Relaxed structures: CoNi7Si4

In CoNi7Si4 at 5 GPa, every Co atom was replaced by Pd or Pt. Each began in the structure of CoNi7Si4, and the atoms and the lattice relaxed at 5 GPa within its symmetry.

CoNi7Si4 (P-3m1), at 5 GPa, relaxed in r2SCAN (VASP):
{"group": "P-3m1", "cell": {"a": 3.839, "c": 9.76}, "sites": [["Co", "1b", 0, 0, 0.5], ["Ni", "1a", 0, 0, 0], ["Ni", "2c", 0, 0, 0.2496], ["Ni", "2d", "1/3", "2/3", 0.3685], ["Ni", "2d", "1/3", "2/3", 0.8719], ["Si", "2d", "1/3", "2/3", 0.1215], ["Si", "2d", "1/3", "2/3", 0.6156]]}

PdNi7Si4 (P-3m1), at 5 GPa, relaxed in PBE (VASP):
{"group": "P-3m1", "cell": {"a": 3.905, "c": 10.16}, "sites": [["Ni", "1a", 0, 0, 0], ["Ni", "2c", 0, 0, 0.2419], ["Ni", "2d", "1/3", "2/3", 0.3609], ["Ni", "2d", "1/3", "2/3", 0.8809], ["Pd", "1b", 0, 0, 0.5], ["Si", "2d", "1/3", "2/3", 0.1231], ["Si", "2d", "1/3", "2/3", 0.6398]]}

PtNi7Si4 (P-3m1), at 5 GPa, relaxed in PBE (VASP):
{"group": "P-3m1", "cell": {"a": 3.909, "c": 10.162}, "sites": [["Ni", "1a", 0, 0, 0], ["Ni", "2c", 0, 0, 0.2416], ["Ni", "2d", "1/3", "2/3", 0.3594], ["Ni", "2d", "1/3", "2/3", 0.8795], ["Pt", "1b", 0, 0, 0.5], ["Si", "2d", "1/3", "2/3", 0.1212], ["Si", "2d", "1/3", "2/3", 0.639]]}

PtNi7Si4 (P-3m1), at 5 GPa, relaxed in r2SCAN (VASP):
{"group": "P-3m1", "cell": {"a": 3.871, "c": 10.071}, "sites": [["Ni", "1a", 0, 0, 0], ["Ni", "2c", 0, 0, 0.2412], ["Ni", "2d", "1/3", "2/3", 0.3585], ["Ni", "2d", "1/3", "2/3", 0.8798], ["Pt", "1b", 0, 0, 0.5], ["Si", "2d", "1/3", "2/3", 0.121], ["Si", "2d", "1/3", "2/3", 0.6403]]}
